Crystal record: Nb2BSn (P63/mmc)

Nb2BSn was built from Nb2CSn (P63/mmc) by replacing C by B.

PBEsol: plane-wave DFT, gave the structure
PET-OMAD-S: machine-learned potential, relaxed for itself
r2SCAN: meta-GGA DFT, relaxed for itself

Computing times, on virtual CPUs of a shared Intel Xeon (Granite Rapids) server
Method | k-points | One run
PBEsol | 13×13×3 | 46 s on 1 CPU
r2SCAN | 13×13×3 | 26 s on 1 CPU
PET-OMAD-S | n/a | under 1 s on 1 CPU
One run is the wall time to compute the 8-atom cell from scratch, at fixed geometry with those k-points, plus any analysis of its bands, orbitals and charges, which differs between methods.

The density of states is a broadened average over interpolated bands, and can be 20% or more from the value at the Fermi level itself. The resistivity is only the part that phonons cause in a perfect, ordered crystal, by the Boltzmann equation with harmonic phonons and no thermal expansion. In tests, half of 39 compounds measured 1.2 to 2 times PBEsol's, in part from their defects. A third measured more, carbides often several times as much, and a few somewhat less. The mean over directions is the inverse of the mean conductivity, and is near a polycrystal's value.

The crystal is hexagonal (P63/mmc). Its primitive cell in extended XYZ format, in Å:
8
Lattice="3.2582 0 0 -1.6291 2.8217 0 0 0 13.9743" pbc="T T T"
B 0 0 0
B 0 0 6.987
Nb 0 1.881 1.221
Nb 0 1.881 5.766
Nb 1.629 0.941 8.208
Nb 1.629 0.941 12.753
Sn 0 1.881 10.481
Sn 1.629 0.941 3.494

At 0 K, PBEsol finds no imaginary vibration in a supercell of 144 atoms.

Property | PBEsol | PET-OMAD-S | r2SCAN
Formation energy (eV/atom) | −0.498 | −0.489 | −0.484
Volume per atom (Å³) | 16.06 | 16.18 | 16.42
Resistivity from phonons at 300 K (mean over directions), in μΩ cm | 19.3 | n/a | n/a
Bulk modulus (GPa) | 166 | 141 | 160
Density of states at E_F (states/eV per atom) | 0.47 | n/a | 0.46
Shear modulus (GPa) | 87 | 77 | 83

It has no band gap in PBEsol, and the states at the Fermi level are mainly Nb d.